Relaxed structures: HfWTi2O8

In HfWTi2O8, one Ti atom in 4 (site 2 of 2) was replaced by V, In or Bi. All runs used one cell of 24 atoms, in which the atoms and the lattice relaxed.

In substituting for Ti (site 2 of 2) in HfWTi2O8 (Cmm2), 1 in 4, spin-polarized, relaxed in PBEsol:
24
Lattice="0 6.638 0 -6.744 0 0 3.372 -3.319 6.1349" pbc="T T T"
O -5.312 0 0.037
O -1.432 0 0.037
O -4.757 3.319 0.228
O -1.987 3.319 0.228
W 0 0 1.374
O -3.372 1.364 1.48
O 0 1.951 1.452
O 0 4.687 1.452
O -3.372 5.274 1.48
W -3.372 3.319 1.562
O -1.322 0 2.878
O 1.322 0 2.878
O -4.642 3.319 3.036
O -2.102 3.319 3.036
Hf -3.372 0 3.062
Hf 0 3.319 3.051
O 0 -2.066 4.645
In 0 0 4.585
O 0 2.066 4.645
O -3.372 -1.314 4.686
O -3.372 1.314 4.686
Ti -3.372 3.319 4.815
Ti -3.372 0 6.095
Ti 0 3.319 6.056

Bi substituting for Ti (site 2 of 2) in HfWTi2O8 (Cmm2), 1 in 4, relaxed in PBEsol:
24
Lattice="0.0007 6.7489 0.0029 -6.7669 -0.0007 0.0005 3.3826 -3.3715 6.1968" pbc="T T T"
O -5.324 0.015 0.012
O -1.461 0.017 0.011
O -4.812 3.374 0.358
O -1.973 3.374 0.358
W -0.01 -0.004 1.296
O -3.393 1.419 1.529
O -0.009 1.96 1.483
O -0.009 4.793 1.477
O -3.392 5.34 1.516
W -3.39 3.372 1.633
O -1.369 -0.003 2.805
O 1.35 -0.004 2.805
Hf -0.006 3.377 3.037
Hf -3.393 -0.002 3.07
O -4.658 3.382 3.133
O -2.126 3.382 3.132
Bi -0.01 -0.002 4.575
O -0.011 -2.175 4.667
O -3.392 -1.302 4.745
O -3.392 1.312 4.744
O -0.009 2.173 4.666
Ti -3.392 3.361 4.847
Ti -0.009 3.368 6.093
Ti -3.39 -0.01 6.159
